Trigonal NbHf5C6 from first principles

This crystal was derived from NbTi5C6 (P-3m1; itself made from TiC by substitution) by replacing Ti by Hf.

How was it computed?
Structure relaxed by r2SCAN in a DFT program. Relaxed separately: PBEsol and the machine-learned potential PET-OMAD-S.

Computing times, on virtual CPUs of a shared Intel Xeon server
Method | k-points | One run
r2SCAN | 12×12×2 | 3.7 min on 1 CPU
PBEsol | 12×12×2 | 2 min on 1 CPU
r2SCAN+SOC | 12×12×2 | 2.4 min on 4 CPUs
HSE06 | 11×11×2 | 2.1 min on 8 CPUs
PET-OMAD-S | n/a | 1.6 s on 1 CPU
PBEsol+DMFT (w2dynamics) | 14×14×2 | not given
One run is the wall time to compute the 12-atom cell from scratch, at fixed geometry with those k-points, plus any analysis of its bands, orbitals and charges, which differs between methods. DMFT's k-points and times are for primitive cells, which can have fewer atoms, and one run covers its bands and all the iterations of its loop.

The formation energy's elemental references include diamond-cubic C. The density of states is a broadened average over interpolated bands, and can be 20% or more from the value at the Fermi level itself.

What does the calculation predict?
Formation energy (eV/atom): r2SCAN gives −1.075, PBEsol gives −0.951, PET-OMAD-S gives −0.964
Volume per atom (Å³): r2SCAN gives 12.26, PBEsol gives 12.00, PET-OMAD-S gives 12.01
Bulk modulus (GPa): PBEsol gives 260, PET-OMAD-S gives 238
Density of states within 0.4 eV of E_F (states/eV per atom): r2SCAN gives 0.19, PBEsol gives 0.21
Shear modulus (GPa): PBEsol gives 198, PET-OMAD-S gives 165
Debye temperature from elasticity (K): PBEsol gives 578, PET-OMAD-S gives 529

It has no band gap in r2SCAN, and the states at the Fermi level are mainly C p, Nb d and Hf d. It has none in HSE06 either. Dynamical mean-field theory (PBEsol+DMFT in w2dynamics; U = 3 eV and J = 0.48 eV on Nb d) describes the paramagnet at 600 K. Such results depend on U and J. The paramagnet is a Fermi liquid. It has a mass enhancement of 1.0 and no large unscreened d moment.

What is known of its stability?
At 0 K, r2SCAN finds no imaginary vibration at the zone centre.

Where are the atoms?
The crystal is trigonal (P-3m1). Its primitive cell in extended XYZ format, in Å:
12
Lattice="0 1.6302 -2.8235 0 1.6302 2.8235 15.9847 0 0" pbc="T T T"
C 1.347 1.63 -0.941
C 14.638 1.63 0.941
C 11.946 0 0
C 9.262 1.63 -0.941
C 6.723 1.63 0.941
C 4.039 0 0
Hf 2.68 1.63 0.941
Hf 0 0 0
Hf 13.305 1.63 -0.941
Hf 10.625 1.63 0.941
Hf 5.36 1.63 -0.941
Nb 7.992 0 0